Computed properties of MgPbHg6Se8 (Pm)

MgPbHg6Se8 was modelled from CdHg3Se4 (Pmn21) by replacing 50% of the Cd by Pb in an ordered pattern, then replacing Cd by Mg.

The geometry is from r2SCAN (VASP, 450 eV cutoff) under symmetry constraints. Single-point runs followed with the hybrid HSE06 (VASP). Values from PBEsol (VASP) follow a separate relaxation.

Computing times, on virtual CPUs of a shared Intel Xeon server
Method | k-points | One run
r2SCAN (VASP) | 3×4×4 | 5.9 min on 8 CPUs
PBEsol (VASP) | 3×4×4 | 2.9 min on 4 CPUs
HSE06 (VASP) | 2×2×2 | 3.5 min on 16 CPUs
One run is the wall time to compute the 16-atom cell from scratch, at fixed geometry with those k-points, plus any analysis of its bands, orbitals and charges, which differs between methods.

Spin-orbit coupling is left out of the properties listed below, though the crystal holds Hg and Pb. Optical values are for the mean permittivity over polarisations, from direct transitions, broadened by 0.1 eV or more, and lack excitons, local fields and phonons. They have a k-mesh of their own (4×6×6), which can leave them a few per cent off. For HSE06 they come from the transitions of r2SCAN, all moved by the difference between the direct gaps, which can jump by a few tenths of an eV where that gap changes its k-point or its bands. The onset of absorption is not the band gap. In tests on known crystals, it was typically 23% too low in PBEsol and 8% too low in r2SCAN, but 9% too high with the hybrid HSE06. In tests on transparent crystals, the index at 589 nm was typically 11% too high in PBEsol and 6% too high in r2SCAN, and 3 or 4% off with the hybrid HSE06.

The crystal is monoclinic (Pm). Its primitive cell in extended XYZ format, in Å:
16
Lattice="8.8008 0 0 0 7.6392 0.0338 0 0.0318 7.2201" pbc="T T T"
Se 0 6.083 2.681
Se 4.4 1.218 6.319
Se 0 1.341 6.634
Se 4.4 6.432 2.623
Se 2.329 2.635 2.68
Se 2.283 5.189 6.342
Se 6.472 2.635 2.68
Se 6.518 5.189 6.342
Pb 0 1.209 3.662
Mg 4.4 6.414 7.244
Hg 0 6.339 7.238
Hg 4.4 1.266 3.631
Hg 2.303 5.115 3.658
Hg 2.293 2.642 7.211
Hg 6.498 5.115 3.658
Hg 6.508 2.642 7.211

Property | r2SCAN | HSE06 | PBEsol
Band gap (eV) | 0.32 | 0.67 | 0.09
Formation energy (eV/atom) | −0.395 | n/a | −0.311
Volume per atom (Å³) | 30.34 | n/a | 29.72
Onset of strong absorption (10 per μm), in eV | 1.77 | 2.14 | 1.52
Reflectance at 589 nm (%) | 29.6 | 28.6 | 31.1
Refractive index at 589 nm | 3.18 | 3.24 | 3.25

In r2SCAN the gap is indirect; the valence edge is mainly Se p; the conduction edge is mainly Se p and Hg s.

At 0 K, the machine-learned potential PET-OMat-S finds no imaginary vibration at the zone centre.